Computed properties of K3Na3Sb2AsH3 (R3)

K3Na3Sb2AsH3 was built from KNaPH (P3m1) by replacing P by Sb, then replacing 33.3% of the Sb by As in an ordered pattern.

How was it computed?
r2SCAN: meta-GGA DFT (our DFT code), gave the structure
HSE06: hybrid DFT (VASP), at the r2SCAN geometry
PBEsol: plane-wave DFT (our DFT code), relaxed for itself
PET-OMAD-S: machine-learned potential, relaxed for itself

Computing times, on virtual CPUs of a shared AMD EPYC server
Method | k-points | One run
r2SCAN (our DFT code) | 4×4×4 | 71 s on 1 CPU
PBEsol (our DFT code) | 4×4×4 | 50 s on 1 CPU
r2SCAN+D3(BJ)-ATM (our DFT code) | 4×4×4 | 43 s on 1 CPU
HSE06 (VASP) | 2×2×2 | not given
DSH (our DFT code) | 2×2×2 | 65 s on 1 CPU
PET-OMAD-S | n/a | under 1 s on 1 CPU
One run is the wall time to compute the 12-atom cell from scratch, at fixed geometry with those k-points, plus any analysis of its bands, orbitals and charges, which differs between methods. One run of DSH (our DFT code) leaves out the run for its permittivity.

Spin-orbit coupling is left out of the properties listed below, though the crystal holds Sb.

Where are the atoms?
The crystal is trigonal, R3 (No. 146, hexagonal axes), with a = 9.174 Å, c = 13.702 Å. Its sites are H 3a (0, 0, 0.3884), 3a (0, 0, 0.7092), 3a (0, 0, 0.0486); Na 9b (0.3333, 0.3487, 0.1735); As 3a (0, 0, 0.5012); Sb 3a (0, 0, 0.8363), 3a (0, 0, 0.1757); K 9b (0.3337, 0.0004, 0.0046). K has 3 H at 3.10 to 3.14 Å.

What is known of its stability?
At 0 K, r2SCAN finds no imaginary vibration at the zone centre.

What does the calculation predict?
Band gap (eV): r2SCAN gives 1.27, HSE06 gives 1.45, PBEsol gives 0.81
Formation energy (eV/atom): r2SCAN gives −0.396, PBEsol gives −0.290, PET-OMAD-S gives −0.304
Volume per atom (Å³): r2SCAN gives 27.74, PBEsol gives 26.67, PET-OMAD-S gives 26.58
Mean static permittivity: r2SCAN gives 12.5
Bulk modulus (GPa): PBEsol gives 16, PET-OMAD-S gives 15
Harmonic-mean electron mass (m_e): r2SCAN gives 0.267, PBEsol gives 0.216

In r2SCAN the gap is indirect; the valence edge is mainly Sb p and As p. The hybrid DSH in our DFT code disagrees on the band gap, giving 2.05 eV.